Relaxed structures: CaV2O6

Films of CaV2O6 with (110) faces were cut to different thicknesses. Each has the bulk's composition, and bare surfaces. Indices refer to the conventional cell of the ordered crystal (C2/m). The in-plane lattice was held at the bulk's, and all atoms relaxed.

CaV2O6 (C2/m), relaxed in PBE (Quantum ESPRESSO):
{"group": "C2/m", "cell": {"a": 10.81, "b": 3.655, "c": 7.247, "beta": 100.65}, "sites": [["Ca", "2a", 0, 0, 0], ["O", "4i", 0.1184, 0.5, 0.1487], ["O", "4i", 0.1264, 0, 0.7695], ["O", "4i", 0.2368, 0, 0.3969], ["V", "4i", 0.2465, 0.5, 0.3228]]}

The (110) surface of CaV2O6 (C2/m), 3.5 Å film, relaxed in PBE (Quantum ESPRESSO):
9
Lattice="7.2471 0.0016 0 -1.0053 5.6131 0 0 0 15.6327" pbc="T T F"
O 3.493 1.907 6.672
O 0.851 0.687 6.932
V 1.861 1.887 7.491
O 1.035 3.33 7.637
Ca 6.242 4.423 7.816
O 4.201 5.514 7.996
V 4.381 1.345 8.141
O 5.39 2.545 8.7
O 2.748 1.325 8.961

The (110) surface of CaV2O6 (C2/m), 6.9 Å film, relaxed in PBE (Quantum ESPRESSO):
18
Lattice="7.2471 0.0016 0 -1.0053 5.6131 0 0 0 19.0886" pbc="T T F"
O 0.986 0.7 6.622
O 3.593 2.063 6.907
O 0.91 3.368 7.223
V 1.816 1.972 7.285
O 5.377 0.27 7.913
Ca 6.343 4.587 7.851
V 4.358 1.448 8.446
O 2.257 1.511 8.95
O 5.311 2.734 9.018
O 3.984 0.529 10.139
O -0.075 4.918 10.071
V 1.883 0.592 10.643
O 0.864 1.77 11.175
Ca 6.14 3.067 11.238
V 4.425 0.068 11.804
O 4.326 4.285 11.866
O 1.643 5.59 12.182
O 5.255 1.34 12.466

The (110) surface of CaV2O6 (C2/m), 10.4 Å film, relaxed in PBE (Quantum ESPRESSO):
27
Lattice="7.2471 0.0016 0 -1.0053 5.6131 0 0 0 22.5446" pbc="T T F"
O 0.955 0.706 6.566
O 3.577 2.113 6.929
O 0.838 3.371 7.148
V 1.779 1.999 7.205
Ca 6.237 4.609 7.796
O 5.202 0.242 8.121
V 4.262 1.529 8.541
O 2.194 1.551 8.884
O 5.294 2.779 9.028
O -0.072 4.971 9.918
O 3.795 0.899 10.404
V 1.806 0.663 10.559
O 0.761 1.802 11.098
Ca 6.241 3.231 11.272
O 4.475 4.659 11.446
V 4.434 0.185 11.985
O 1.441 5.563 12.141
O 5.307 1.49 12.626
O -0.059 3.682 13.517
O 3.041 4.911 13.661
V 0.973 4.932 14.003
O 1.039 0.606 14.424
Ca 6.246 1.854 14.749
V 3.457 4.463 15.34
O 4.398 3.091 15.397
O 1.658 4.349 15.616
O 5.286 0.143 15.978

The (110) surface of CaV2O6 (C2/m), 13.8 Å film, relaxed in PBE (Quantum ESPRESSO):
36
Lattice="7.2471 0.0016 0 -1.0053 5.6131 0 0 0 26.0005" pbc="T T F"
O 0.965 0.715 6.538
O 3.592 2.112 6.925
O 0.854 3.378 7.147
V 1.794 2.003 7.183
Ca 6.244 4.62 7.78
O 5.214 0.253 8.138
V 4.263 1.532 8.556
O 2.207 1.536 8.859
O 5.28 2.802 9.024
O -0.157 5.039 9.921
O 3.79 0.913 10.427
V 1.777 0.71 10.537
O 0.774 1.891 11.063
Ca 6.162 3.262 11.252
O 4.29 4.547 11.645
V 4.374 0.22 12.066
O 1.386 5.586 12.115
O 5.373 1.474 12.595
O -0.138 3.796 13.406
V 0.861 5.05 13.934
O 2.843 5.297 13.886
O 0.946 0.723 14.356
Ca 6.32 2.009 14.749
O 4.461 3.378 14.937
V 3.458 4.559 15.464
O 1.445 4.356 15.573
O 5.392 0.23 16.08
O -0.045 2.468 16.976
O 3.028 3.734 17.142
V 0.972 3.738 17.445
O 0.021 5.017 17.863
Ca 6.238 0.651 18.221
V 3.441 3.267 18.818
O 4.381 1.892 18.853
O 1.644 3.158 19.075
O 4.27 4.555 19.462
